Relaxed structures: CsVP2S7

In CsVP2S7, a fraction x of the P atoms was replaced by As. Every composition used one cell of 11 atoms with 2 of these sites, and the atoms and the lattice relaxed.

CsVP2S7 (C2), spin-polarized, relaxed in HSE06 (VASP):
{"group": "C2", "cell": {"a": 8.614, "b": 9.712, "c": 7.134, "beta": 97.37}, "sites": [["Cs", "2a", 0, 0.9991, 0], ["P", "4c", 0.1976, 0.2478, 0.5741], ["S", "2b", 0, 0.1184, 0.5], ["S", "4c", 0.1353, 0.4192, 0.7023], ["S", "4c", 0.1639, 0.6296, 0.2431], ["S", "4c", 0.1881, 0.7638, 0.6549], ["V", "2b", 0, 0.601, 0.5]]}

CsVP2S7 (C2), spin-polarized, relaxed in PBEsol (VASP):
{"group": "C2", "cell": {"a": 8.571, "b": 9.499, "c": 6.8, "beta": 97.99}, "sites": [["Cs", "2a", 0, 0.9991, 0], ["P", "4c", 0.1976, 0.2474, 0.5778], ["S", "2b", 0, 0.1096, 0.5], ["S", "4c", 0.1302, 0.4221, 0.7131], ["S", "4c", 0.1562, 0.628, 0.2307], ["S", "4c", 0.1886, 0.7664, 0.664], ["V", "2b", 0, 0.6032, 0.5]]}

CsVP2S7 (C2), spin-polarized, relaxed in r2SCAN (VASP):
{"group": "C2", "cell": {"a": 8.643, "b": 9.65, "c": 6.926, "beta": 97.61}, "sites": [["Cs", "2a", 0, 0.9973, 0], ["P", "4c", 0.1975, 0.2473, 0.5787], ["S", "2b", 0, 0.1149, 0.5], ["S", "4c", 0.1319, 0.4193, 0.7097], ["S", "4c", 0.1616, 0.6301, 0.2325], ["S", "4c", 0.1902, 0.7652, 0.6593], ["V", "2b", 0, 0.6033, 0.5]]}

CsVAsPS7 (P1), spin-polarized, relaxed in PBEsol (VASP):
11
Lattice="4.4379 -4.8495 0.1309 4.3187 4.7444 -0.0619 -0.9174 -0.1303 6.6408" pbc="T T T"
Cs 4.444 4.499 0.299
S 5.56 1.078 1.464
S 3.268 -1.06 1.947
S 2.32 2.193 1.96
P 2.241 -2.548 2.887
V 3.84 0.901 3.211
S 3.681 -3.827 3.791
As 5.54 -2.472 3.917
S 5.15 2.626 4.225
S 5.141 -0.502 4.743
S 2.347 1.14 5.074

CsVAsPS7 (P1), spin-polarized, relaxed in r2SCAN (VASP):
11
Lattice="4.452 -4.9293 0.0948 4.3448 4.8343 -0.0294 -0.9256 -0.0822 6.8466" pbc="T T T"
Cs 0.098 -0.12 0.154
S 5.592 1.148 1.586
S 3.11 -0.97 2.024
S 2.395 2.376 2.17
P 2.263 -2.554 2.932
V 3.894 0.935 3.403
S 3.798 -3.864 3.623
As 5.596 -2.523 4.036
S 5.323 2.592 4.437
S 4.998 -0.674 4.934
S 2.307 1.199 5.281

CsVAs2S7 (C2), spin-polarized, relaxed in r2SCAN (VASP):
{"group": "C2", "cell": {"a": 8.951, "b": 9.891, "c": 6.942, "beta": 97.76}, "sites": [["As", "4c", 0.1992, 0.2497, 0.5772], ["Cs", "2a", 0, 0.9909, 0], ["S", "2b", 0, 0.1084, 0.5], ["S", "4c", 0.1286, 0.4285, 0.7139], ["S", "4c", 0.152, 0.6276, 0.2268], ["S", "4c", 0.179, 0.7614, 0.6711], ["V", "2b", 0, 0.6057, 0.5]]}
